Relaxed structures: UIr3

Films of UIr3 with (111) faces were cut to different thicknesses. Each has the bulk's composition, and bare surfaces. The in-plane lattice was held at the bulk's, and all atoms relaxed.

UIr3 (Pm-3m), relaxed in r2SCAN:
{"group": "Pm-3m", "cell": {"a": 4.024}, "sites": [["Ir", "3c", 0, 0.5, 0.5], ["U", "1a", 0, 0, 0]]}

UIr3 (Pm-3m), relaxed in PBEsol:
{"group": "Pm-3m", "cell": {"a": 4.001}, "sites": [["Ir", "3c", 0, 0.5, 0.5], ["U", "1a", 0, 0, 0]]}

UIr3 (Pm-3m), relaxed in LDA+SOC:
{"group": "Pm-3m", "cell": {"a": 3.984}, "sites": [["Ir", "3c", 0, 0.5, 0.5], ["U", "1a", 0, 0, 0]]}

The (111) surface of UIr3 (Pm-3m), 4.6 Å film, relaxed in r2SCAN:
8
Lattice="5.691 0 0 -2.8455 4.9285 0 0 0 15.31" pbc="T T F"
U 2.846 1.643 6.347
Ir 0 1.737 6.629
Ir -1.342 4.06 6.629
Ir 1.342 4.06 6.629
Ir 1.504 0.868 8.681
Ir 4.187 0.868 8.681
Ir 2.846 3.192 8.681
U 0 3.286 8.963

The (111) surface of UIr3 (Pm-3m), 4.6 Å film, relaxed in PBEsol:
8
Lattice="5.6584 0 0 -2.8292 4.9003 0 0 0 15.31" pbc="T T F"
U 2.829 1.633 6.36
Ir 0 1.716 6.622
Ir -1.343 4.042 6.622
Ir 1.343 4.042 6.622
Ir 1.486 0.858 8.688
Ir 4.172 0.858 8.688
Ir 2.829 3.184 8.688
U 0 3.267 8.95

The (111) surface of UIr3 (Pm-3m), 4.6 Å film, relaxed in LDA+SOC:
8
Lattice="5.6345 0 0 -2.8172 4.8796 0 0 0 15.31" pbc="T T F"
U 2.817 1.627 6.361
Ir 0 1.706 6.627
Ir -1.34 4.027 6.627
Ir 1.34 4.027 6.627
Ir 1.477 0.853 8.683
Ir 4.157 0.853 8.683
Ir 2.817 3.174 8.683
U 0 3.253 8.949

The (111) surface of UIr3 (Pm-3m), 6.9 Å film, relaxed in r2SCAN:
12
Lattice="5.691 0 0 -2.8455 4.9285 0 0 0 17.62" pbc="T T F"
U 2.846 1.643 6.361
Ir 0 1.7 6.594
Ir -1.373 4.079 6.594
Ir 1.373 4.079 6.594
Ir 1.423 0.821 8.81
Ir 4.268 0.821 8.81
U 0 3.286 8.81
Ir 2.845 3.286 8.81
Ir -1.373 2.493 11.026
Ir 1.373 2.493 11.026
Ir 0 4.872 11.026
U 0 0 11.26

The (111) surface of UIr3 (Pm-3m), 6.9 Å film, relaxed in PBEsol:
12
Lattice="5.6584 0 0 -2.8292 4.9003 0 0 0 17.62" pbc="T T F"
U 2.829 1.633 6.39
Ir 0 1.685 6.597
Ir -1.37 4.058 6.597
Ir 1.37 4.058 6.597
Ir 1.415 0.817 8.81
Ir 4.244 0.817 8.81
U 0 3.267 8.81
Ir 2.829 3.267 8.81
Ir -1.37 2.476 11.023
Ir 1.37 2.476 11.023
Ir 0 4.849 11.023
U 0 0 11.23

The (111) surface of UIr3 (Pm-3m), 6.9 Å film, relaxed in LDA+SOC:
12
Lattice="5.6345 0 0 -2.8172 4.8796 0 0 0 17.62" pbc="T T F"
U 2.817 1.627 6.409
Ir 0 1.674 6.604
Ir -1.367 4.043 6.604
Ir 1.367 4.043 6.604
Ir 1.409 0.813 8.81
Ir 4.226 0.813 8.81
U 0 3.253 8.81
Ir 2.817 3.253 8.81
Ir -1.367 2.464 11.016
Ir 1.367 2.464 11.016
Ir 0 4.832 11.016
U 0 0 11.212

The (111) surface of UIr3 (Pm-3m), 9.2 Å film, relaxed in r2SCAN:
16
Lattice="5.691 0 0 -2.8455 4.9285 0 0 0 19.93" pbc="T T F"
U 2.846 1.643 6.356
Ir 0 1.69 6.591
Ir -1.382 4.084 6.591
Ir 1.382 4.084 6.591
Ir 1.423 0.822 8.831
Ir 4.268 0.822 8.831
U 0 3.286 8.773
Ir 2.845 3.285 8.831
Ir 2.845 0.001 11.099
Ir 1.423 2.464 11.099
Ir 4.268 2.464 11.099
U 0 0 11.157
Ir 0 1.596 13.339
Ir -1.463 4.13 13.339
Ir 1.463 4.13 13.339
U 2.846 1.643 13.574

The (111) surface of UIr3 (Pm-3m), 9.2 Å film, relaxed in PBEsol:
16
Lattice="5.6584 0 0 -2.8292 4.9003 0 0 0 19.93" pbc="T T F"
U 2.829 1.633 6.401
Ir 0 1.673 6.601
Ir -1.38 4.064 6.601
Ir 1.38 4.064 6.601
Ir 1.418 0.818 8.834
Ir 4.241 0.818 8.834
U 0 3.267 8.781
Ir 2.829 3.263 8.834
U 0 0 11.15
Ir 2.829 0.004 11.096
Ir 1.418 2.448 11.096
Ir 4.241 2.448 11.096
Ir 0 1.594 13.329
Ir -1.449 4.103 13.329
Ir 1.449 4.103 13.329
U 2.829 1.633 13.529

The (111) surface of UIr3 (Pm-3m), 9.2 Å film, relaxed in LDA+SOC:
16
Lattice="5.6345 0 0 -2.8172 4.8796 0 0 0 19.93" pbc="T T F"
U 2.817 1.627 6.42
Ir 0 1.662 6.612
Ir -1.378 4.049 6.612
Ir 1.378 4.049 6.612
Ir 1.411 0.815 8.839
Ir 4.223 0.815 8.839
Ir 2.817 3.25 8.839
U 0 3.253 8.784
U 0 0 11.146
Ir 2.817 0.003 11.091
Ir 1.411 2.438 11.091
Ir 4.223 2.438 11.091
Ir 0 1.591 13.318
Ir -1.439 4.084 13.318
Ir 1.439 4.084 13.318
U 2.817 1.627 13.51

The (111) surface of UIr3 (Pm-3m), 11.6 Å film, relaxed in r2SCAN:
20
Lattice="5.691 0 0 -2.8455 4.9285 0 0 0 22.2401" pbc="T T F"
U 2.846 1.643 6.354
Ir 0 1.686 6.581
Ir -1.386 4.086 6.581
Ir 1.386 4.086 6.581
Ir 1.419 0.819 8.84
Ir 4.272 0.819 8.84
U 0 3.286 8.758
Ir 2.845 3.29 8.84
U 0 0 11.12
Ir 2.845 0 11.12
Ir -1.423 2.464 11.12
Ir 1.423 2.464 11.12
Ir 0 1.639 13.4
Ir -1.426 4.109 13.4
Ir 1.426 4.109 13.4
U 2.846 1.643 13.482
Ir 1.46 0.843 15.659
Ir 4.231 0.843 15.659
Ir 2.845 3.243 15.659
U 0 3.286 15.886

The (111) surface of UIr3 (Pm-3m), 11.6 Å film, relaxed in PBEsol:
20
Lattice="5.6584 0 0 -2.8292 4.9003 0 0 0 22.2401" pbc="T T F"
U 2.829 1.633 6.407
Ir 0 1.67 6.598
Ir -1.383 4.065 6.598
Ir 1.383 4.065 6.598
Ir 1.414 0.817 8.847
Ir 4.244 0.817 8.847
U 0 3.267 8.776
Ir 2.829 3.267 8.847
U 0 0 11.12
Ir 2.829 0 11.12
Ir -1.415 2.45 11.12
Ir 1.415 2.45 11.12
Ir 0 1.633 13.393
Ir -1.415 4.084 13.393
Ir 1.415 4.084 13.393
U 2.829 1.633 13.464
Ir 1.446 0.835 15.642
Ir 4.212 0.835 15.642
Ir 2.829 3.23 15.642
U 0 3.267 15.833

The (111) surface of UIr3 (Pm-3m), 11.6 Å film, relaxed in LDA+SOC:
20
Lattice="5.6345 0 0 -2.8172 4.8796 0 0 0 22.2401" pbc="T T F"
U 2.817 1.627 6.428
Ir 0 1.659 6.615
Ir -1.38 4.05 6.615
Ir 1.38 4.05 6.615
U 0 3.253 8.787
Ir 1.411 0.815 8.852
Ir 4.223 0.815 8.852
Ir 2.817 3.25 8.852
U 0 0 11.12
Ir 2.817 0 11.12
Ir -1.409 2.44 11.12
Ir 1.409 2.44 11.12
Ir 0 1.629 13.388
Ir -1.406 4.065 13.388
Ir 1.406 4.065 13.388
U 2.817 1.627 13.453
Ir 1.437 0.83 15.625
Ir 4.197 0.83 15.625
Ir 2.817 3.22 15.625
U 0 3.253 15.812
